Relaxed structures: VMo6Cr

In VMo6Cr, every V atom was replaced by Ti, Nb or Ta. Each began in the structure of VMo6Cr, and the atoms and the lattice relaxed within its symmetry.

VMo6Cr (Cmmm), relaxed in PBEsol (our DFT code):
{"group": "Cmmm", "cell": {"a": 6.164, "b": 8.673, "c": 4.354}, "sites": [["Cr", "2b", 0, 0.5, 0], ["Mo", "4e", 0.25, 0.25, 0], ["Mo", "4h", 0.2488, 0.5, 0.5], ["Mo", "4j", 0, 0.2498, 0.5], ["V", "2a", 0, 0, 0]]}

VMo6Cr (Cmmm), relaxed in vdW-DF2 (VASP):
{"group": "Cmmm", "cell": {"a": 6.356, "b": 8.948, "c": 4.485}, "sites": [["Cr", "2b", 0, 0.5, 0], ["Mo", "4e", 0.25, 0.25, 0], ["Mo", "4h", 0.2488, 0.5, 0.5], ["Mo", "4j", 0, 0.2496, 0.5], ["V", "2a", 0, 0, 0]]}

VMo6Cr (Cmmm), relaxed in HSE06 (our DFT code):
{"group": "Cmmm", "cell": {"a": 6.174, "b": 8.706, "c": 4.35}, "sites": [["Cr", "2b", 0, 0.5, 0], ["Mo", "4e", 0.25, 0.25, 0], ["Mo", "4h", 0.2478, 0.5, 0.5], ["Mo", "4j", 0, 0.2494, 0.5], ["V", "2a", 0, 0, 0]]}

VMo6Cr (Cmmm), relaxed in HISS (our DFT code):
{"group": "Cmmm", "cell": {"a": 6.163, "b": 8.677, "c": 4.347}, "sites": [["Cr", "2b", 0, 0.5, 0], ["Mo", "4e", 0.25, 0.25, 0], ["Mo", "4h", 0.2476, 0.5, 0.5], ["Mo", "4j", 0, 0.249, 0.5], ["V", "2a", 0, 0, 0]]}

TiMo6Cr (Cmmm), relaxed in PBEsol (our DFT code):
{"group": "Cmmm", "cell": {"a": 6.195, "b": 8.741, "c": 4.368}, "sites": [["Cr", "2b", 0, 0.5, 0], ["Mo", "4e", 0.25, 0.25, 0], ["Mo", "4h", 0.2454, 0.5, 0.5], ["Mo", "4j", 0, 0.2494, 0.5], ["Ti", "2a", 0, 0, 0]]}

TiMo6Cr (Cmmm), relaxed in HISS (our DFT code):
{"group": "Cmmm", "cell": {"a": 6.208, "b": 8.741, "c": 4.374}, "sites": [["Cr", "2b", 0, 0.5, 0], ["Mo", "4e", 0.25, 0.25, 0], ["Mo", "4h", 0.2431, 0.5, 0.5], ["Mo", "4j", 0, 0.2465, 0.5], ["Ti", "2a", 0, 0, 0]]}

NbMo6Cr (Cmmm), relaxed in PBEsol (our DFT code):
{"group": "Cmmm", "cell": {"a": 6.229, "b": 8.801, "c": 4.41}, "sites": [["Cr", "2b", 0, 0.5, 0], ["Mo", "4e", 0.25, 0.25, 0], ["Mo", "4h", 0.2444, 0.5, 0.5], ["Mo", "4j", 0, 0.2519, 0.5], ["Nb", "2a", 0, 0, 0]]}

NbMo6Cr (Cmmm), relaxed in HISS (our DFT code):
{"group": "Cmmm", "cell": {"a": 6.239, "b": 8.811, "c": 4.403}, "sites": [["Cr", "2b", 0, 0.5, 0], ["Mo", "4e", 0.25, 0.25, 0], ["Mo", "4h", 0.2419, 0.5, 0.5], ["Mo", "4j", 0, 0.2509, 0.5], ["Nb", "2a", 0, 0, 0]]}

TaMo6Cr (Cmmm), relaxed in PBEsol (our DFT code):
{"group": "Cmmm", "cell": {"a": 6.237, "b": 8.806, "c": 4.407}, "sites": [["Cr", "2b", 0, 0.5, 0], ["Mo", "4e", 0.25, 0.25, 0], ["Mo", "4h", 0.2436, 0.5, 0.5], ["Mo", "4j", 0, 0.2509, 0.5], ["Ta", "2a", 0, 0, 0]]}

TaMo6Cr (Cmmm), relaxed in vdW-DF2 (VASP):
{"group": "Cmmm", "cell": {"a": 6.433, "b": 9.087, "c": 4.541}, "sites": [["Cr", "2b", 0, 0.5, 0], ["Mo", "4e", 0.25, 0.25, 0], ["Mo", "4h", 0.2429, 0.5, 0.5], ["Mo", "4j", 0, 0.2505, 0.5], ["Ta", "2a", 0, 0, 0]]}

TaMo6Cr (Cmmm), relaxed in HSE06 (our DFT code):
{"group": "Cmmm", "cell": {"a": 6.252, "b": 8.842, "c": 4.407}, "sites": [["Cr", "2b", 0, 0.5, 0], ["Mo", "4e", 0.25, 0.25, 0], ["Mo", "4h", 0.2415, 0.5, 0.5], ["Mo", "4j", 0, 0.2503, 0.5], ["Ta", "2a", 0, 0, 0]]}

TaMo6Cr (Cmmm), relaxed in HISS (our DFT code):
{"group": "Cmmm", "cell": {"a": 6.239, "b": 8.827, "c": 4.403}, "sites": [["Cr", "2b", 0, 0.5, 0], ["Mo", "4e", 0.25, 0.25, 0], ["Mo", "4h", 0.2408, 0.5, 0.5], ["Mo", "4j", 0, 0.2494, 0.5], ["Ta", "2a", 0, 0, 0]]}
